Relaxed structures: IrNi2InB

In IrNi2InB, a fraction x of the B atoms was replaced by C. Every composition used one cell of 10 atoms with 2 of these sites, and the atoms and the lattice relaxed.

IrNi2InB (P4/mmm), relaxed in LDA (VASP):
{"group": "P4/mmm", "cell": {"a": 3.897, "c": 4.031}, "sites": [["B", "1b", 0, 0, 0.5], ["In", "1c", 0.5, 0.5, 0], ["Ir", "1a", 0, 0, 0], ["Ni", "2e", 0, 0.5, 0.5]]}

IrNi2InB (P4/mmm), relaxed in SOGGA (VASP):
{"group": "P4/mmm", "cell": {"a": 3.918, "c": 4.04}, "sites": [["B", "1b", 0, 0, 0.5], ["In", "1c", 0.5, 0.5, 0], ["Ir", "1a", 0, 0, 0], ["Ni", "2e", 0, 0.5, 0.5]]}

Ir2Ni4In2BC (I4/mmm), relaxed in PBEsol (our DFT code):
{"group": "I4/mmm", "cell": {"a": 5.542, "c": 8.052}, "sites": [["B", "2b", 0, 0, 0.5], ["C", "2a", 0, 0, 0], ["In", "4d", 0, 0.5, 0.25], ["Ir", "4e", 0, 0, 0.2488], ["Ni", "8h", 0.2447, 0.2447, 0]]}

Ir2Ni4In2BC (I4/mmm), relaxed in LDA (VASP):
{"group": "I4/mmm", "cell": {"a": 5.496, "c": 8.034}, "sites": [["B", "2b", 0, 0, 0.5], ["C", "2a", 0, 0, 0], ["In", "4d", 0, 0.5, 0.25], ["Ir", "4e", 0, 0, 0.249], ["Ni", "8h", 0.2449, 0.2449, 0]]}

Ir2Ni4In2BC (I4/mmm), relaxed in SOGGA (VASP):
{"group": "I4/mmm", "cell": {"a": 5.524, "c": 8.048}, "sites": [["B", "2b", 0, 0, 0.5], ["C", "2a", 0, 0, 0], ["In", "4d", 0, 0.5, 0.25], ["Ir", "4e", 0, 0, 0.2487], ["Ni", "8h", 0.2448, 0.2448, 0]]}

Ir2Ni4In2BC (I4/mmm), relaxed in HSE06 (our DFT code):
{"group": "I4/mmm", "cell": {"a": 5.575, "c": 7.992}, "sites": [["B", "2b", 0, 0, 0.5], ["C", "2a", 0, 0, 0], ["In", "4d", 0, 0.5, 0.25], ["Ir", "4e", 0, 0, 0.2484], ["Ni", "8h", 0.2446, 0.2446, 0]]}

IrNi2InC (P4/mmm), relaxed in r2SCAN (our DFT code):
{"group": "P4/mmm", "cell": {"a": 3.932, "c": 4.004}, "sites": [["C", "1b", 0, 0, 0.5], ["In", "1c", 0.5, 0.5, 0], ["Ir", "1a", 0, 0, 0], ["Ni", "2e", 0, 0.5, 0.5]]}

IrNi2InC (P4/mmm), relaxed in PBEsol (our DFT code):
{"group": "P4/mmm", "cell": {"a": 3.91, "c": 3.995}, "sites": [["C", "1b", 0, 0, 0.5], ["In", "1c", 0.5, 0.5, 0], ["Ir", "1a", 0, 0, 0], ["Ni", "2e", 0, 0.5, 0.5]]}

IrNi2InC (P4/mmm), relaxed in LDA (VASP):
{"group": "P4/mmm", "cell": {"a": 3.876, "c": 3.991}, "sites": [["C", "1b", 0, 0, 0.5], ["In", "1c", 0.5, 0.5, 0], ["Ir", "1a", 0, 0, 0], ["Ni", "2e", 0, 0.5, 0.5]]}

IrNi2InC (P4/mmm), relaxed in HSE06 (our DFT code):
{"group": "P4/mmm", "cell": {"a": 3.93, "c": 3.97}, "sites": [["C", "1b", 0, 0, 0.5], ["In", "1c", 0.5, 0.5, 0], ["Ir", "1a", 0, 0, 0], ["Ni", "2e", 0, 0.5, 0.5]]}
